Computed properties of AuSnBi (I4mm)

AuSnBi was built from AgSnBi (I4mm) by replacing Ag by Au.

r2SCAN+rVV10: meta-GGA DFT (our DFT code), gave the structure
rVV10: plane-wave DFT (our DFT code), relaxed for itself
r2SCAN+SOC: meta-GGA DFT (VASP), at the r2SCAN+rVV10 geometry
N12-SX: hybrid DFT (VASP), at the r2SCAN+rVV10 geometry

Computing times, on virtual CPUs of a shared AMD EPYC server
Method | k-points | One run
r2SCAN+rVV10 (our DFT code) | 11×11×11 | 52 s on 1 CPU
r2SCAN+rVV10 (VASP) | 11×11×11 | not given
rVV10 (our DFT code) | 11×11×11 | 37 s on 1 CPU
r2SCAN+SOC (VASP) | 11×11×11 | not given
HSE06 (our DFT code) | 9×9×9 | 1.7 min on 6 CPUs
N12-SX (VASP) | 10×10×10 | not given
One run is the wall time to compute the 3-atom cell from scratch, at fixed geometry with those k-points, plus any analysis of its bands, orbitals and charges, which differs between methods. N12-SX (VASP) takes its exact exchange from every second k-point along each axis.

A machine-learned potential finds that this structure, once disturbed, distorts and gains at least 58 meV per atom. The Fermi velocity is from interpolated bands, which at times puts it 10 to 20% too low. N12-SX tends to make a metal's bands too wide and its moments too large, so a GGA is often nearer to measurement. N12-SX is a screened hybrid of the Minnesota family, on a nonseparable gradient form that was fitted to molecules and solids. The density of states is a broadened average over interpolated bands, and can be 20% or more from the value at the Fermi level itself.

The crystal is tetragonal, I4mm (No. 107), with a = 3.423 Å, c = 12.694 Å. Its sites are Au 2a (0, 0, 0.0040); Sn 2a (0, 0, 0.6341); Bi 2a (0, 0, 0.3471).

In r2SCAN+rVV10 it is unstable against its elements.

Formation energy (eV/atom): r2SCAN+rVV10 gives 0.085, rVV10 gives −0.005
Volume per atom (Å³): r2SCAN+rVV10 gives 24.79, rVV10 gives 26.54
Density of states at E_F (states/eV per atom): r2SCAN+rVV10 gives 0.41, rVV10 gives 0.44, r2SCAN+SOC gives 0.43, N12-SX gives 0.32
Highest phonon at Γ (cm⁻¹): rVV10 gives 92
Mean Fermi velocity (10⁵ m/s): r2SCAN+rVV10 gives 9.0, rVV10 gives 8.5, r2SCAN+SOC gives 8.0, N12-SX gives 10.8

It has no band gap in r2SCAN+rVV10. It has none in HSE06 or N12-SX either.